Crystal record: HfZrCu4 (F-43m)

HfZrCu4 was modelled from HfZrNi4 (F-43m) by replacing Ni by Cu.

The geometry is from r2SCAN (our DFT code, 500 eV cutoff) under symmetry constraints. Single-point runs followed with the hybrid HSE06 (VASP). Values from PBEsol (our DFT code) and the machine-learned potential MACE-MPA-0 follow a separate relaxation.

Computing times, on virtual CPUs of a shared AMD EPYC server
Method | k-points | One run
r2SCAN (our DFT code) | 10×10×10 | 54 s on 1 CPU
r2SCAN (GPAW) | 10×10×10 | not given
PBEsol (our DFT code) | 10×10×10 | 34 s on 1 CPU
r2SCAN (our DFT code, second run) | 10×10×10 | 33 s on 1 CPU
TM (VASP) | 10×10×10 | not given
HSEsol (our DFT code) | 10×10×10 | 40 s on 12 CPUs
HSE06 (VASP) | 10×10×10 | not given
MACE-MPA-0 | n/a | under 1 s on 1 CPU
One run is the wall time to compute the 6-atom cell from scratch, at fixed geometry with those k-points, plus any analysis of its bands, orbitals and charges, which differs between methods. HSE06 (VASP) takes its exact exchange from every second k-point along each axis.

A machine-learned potential finds that this structure, once disturbed, distorts and gains at least 13 meV per atom. HSE06 tends to make a metal's bands too wide and its moments too large, so a GGA is often nearer to measurement. The density of states is a broadened average over interpolated bands, and can be 20% or more from the value at the Fermi level itself.

Cubic, F-43m (No. 216), with a = 7.064 Å
Cu 16e (0.125, 0.125, 0.625)
Zr 4c (1/4, 1/4, 1/4)
Hf 4a (0, 0, 0)

Property | r2SCAN | HSE06 | PBEsol | MACE-MPA-0
Formation energy (eV/atom) | −0.066 | n/a | −0.079 | −0.072
Volume per atom (Å³) | 14.69 | n/a | 14.40 | 15.06
Bulk modulus (GPa) | n/a | n/a | 147 | 119
Density of states at E_F (states/eV per atom) | 1.05 | 0.59 | 1.28 | n/a
Shear modulus (GPa) | n/a | n/a | 45 | 34
Debye temperature from elasticity (K) | n/a | n/a | 290 | 255
Highest phonon at Γ (cm⁻¹) | n/a | n/a | 296 | 263

It has no band gap in r2SCAN. It has none in HSEsol or HSE06 either.

At 0 K, PBEsol finds no imaginary vibration at the zone centre, though MACE-MPA-0 finds it unstable, with imaginary vibration in a supercell of 48 atoms (down to 52i cm⁻¹).